Crystal record: Na2CaCl4 (C2/m)

This crystal was built from Li2CaBr4 (C2/m) by replacing Br by Cl, then replacing Li by Na.

Method
r2SCAN: meta-GGA DFT (our DFT code), gave the structure
G0W0@r2SCAN: many-body GW (VASP), at the r2SCAN geometry
PBEsol: plane-wave DFT (our DFT code), relaxed for itself

Computing times, on virtual CPUs of a shared AMD EPYC server
Method | k-points | One run
r2SCAN (our DFT code) | 6×6×4 | 44 s on 1 CPU
PBEsol (our DFT code) | 6×6×4 | 24 s on 1 CPU
r2SCAN+D3(BJ) (our DFT code) | 6×6×4 | 26 s on 1 CPU
DD-RSH-CAM (our DFT code) | 4×4×2 | 73 s on 1 CPU
HSE06 (our DFT code) | 4×4×3 | 50 s on 1 CPU
HSE06 (VASP) | 4×4×2 | not given
G0W0@r2SCAN (VASP) | 4×4×2 | not given
evGW0@r2SCAN (VASP) | 4×4×2 | not given
One run is the wall time to compute the 7-atom cell from scratch, at fixed geometry with those k-points, plus any analysis of its bands, orbitals and charges, which differs between methods. One run of DD-RSH-CAM (our DFT code) leaves out the run for its permittivity. Semilocal runs correct the energies, forces and stresses of HSE06 (our DFT code) for a coarse k-mesh, and a single run's time leaves them out.

The cell's proportions changed by 23% as it relaxed. The G0W0@r2SCAN gap is rough, as its basis and k-mesh aren't fully converged.

Structure
The crystal is monoclinic (C2/m). Its primitive cell in POSCAR format:
Na2CaCl4
1.0
7.0572 -2.0256 -0.6814
7.0572 2.0256 -0.6814
-2.4389 0 6.5385
Na Ca Cl
2 1 4
Direct
0.288 0.288 0.3078
0.712 0.712 0.6922
0 0 0
0.1204 0.1204 0.4223
0.8796 0.8796 0.5777
0.3671 0.3671 0.0083
0.6329 0.6329 0.9917

Properties
Property | r2SCAN | G0W0@r2SCAN | PBEsol
Band gap (eV) | 5.84 | 8.29 | 5.03
Formation energy (eV/atom) | −2.338 | n/a | −2.087
Volume per atom (Å³) | 25.74 | n/a | 25.43
Mean static permittivity | 5.6 | n/a | 6.0
Bulk modulus (GPa) | n/a | n/a | 20

In r2SCAN the gap is indirect; the valence edge is mainly Cl p; the conduction edge is mainly Ca d. The self-consistent evGW0@r2SCAN in the program VASP gives a band gap of 8.59 eV. Local-orbital PBEsol in the program CP2K has no result, as its relaxation didn't settle in 14 steps.

Stability
At 0 K, r2SCAN finds no imaginary vibration at the zone centre.